Monoclinic Au6Sn2Bi from first principles

The starting structure is a calculated one from the Alexandria database (agm005670210).

How was it computed?
r2SCAN: meta-GGA DFT (our DFT code), gave the structure
PBEsol: plane-wave DFT (our DFT code), relaxed for itself

Computing times, on virtual CPUs of a shared AMD EPYC server
Method | k-points | One run
r2SCAN (our DFT code) | 4×4×4 | 85 s on 2 CPUs
r2SCAN (VASP) | 4×4×4 | not given
PBEsol (our DFT code) | 4×4×4 | 97 s on 1 CPU
r2SCAN+D3(BJ) (our DFT code) | 4×4×4 | 88 s on 4 CPUs
HSE06 (our DFT code) | 4×4×4 | 2 min on 8 CPUs
One run is the wall time to compute the 18-atom cell from scratch, at fixed geometry with those k-points, plus any analysis of its bands, orbitals and charges, which differs between methods.

The density of states is a broadened average over interpolated bands, and can be 20% or more from the value at the Fermi level itself.

Where are the atoms?
data_Au6Sn2Bi
_symmetry_space_group_name_H-M 'C2/c'
_symmetry_Int_Tables_number 15
_cell_length_a 11.592
_cell_length_b 9.532
_cell_length_c 7.7
_cell_angle_alpha 90
_cell_angle_beta 111.39
_cell_angle_gamma 90
loop_
_atom_site_label
_atom_site_fract_x
_atom_site_fract_y
_atom_site_fract_z
Sn1 0.23 0.0416 0.2961
Au1 0.4218 0.4058 0.0621
Au2 0.0992 0.3342 0.1675
Au3 0.1408 0.2139 0.5379
Bi1 0 0.6129 0.25

What is known of its stability?
At 0 K, PBEsol finds no imaginary vibration at the zone centre.

What does the calculation predict?
Property | Method and value
Formation energy (eV/atom) | r2SCAN gives −0.002, PBEsol gives −0.038
Volume per atom (Å³) | r2SCAN gives 22.01, PBEsol gives 21.35
Bulk modulus (GPa) | PBEsol gives 93
Density of states within 0.4 eV of E_F (states/eV per atom) | r2SCAN gives 0.35, PBEsol gives 0.35
Highest phonon at Γ (cm⁻¹) | PBEsol gives 156

It has no band gap in r2SCAN. It has none in HSE06 either. The machine-learned potential PET-OMAD-S has no result, as it relaxes the parent to another structure.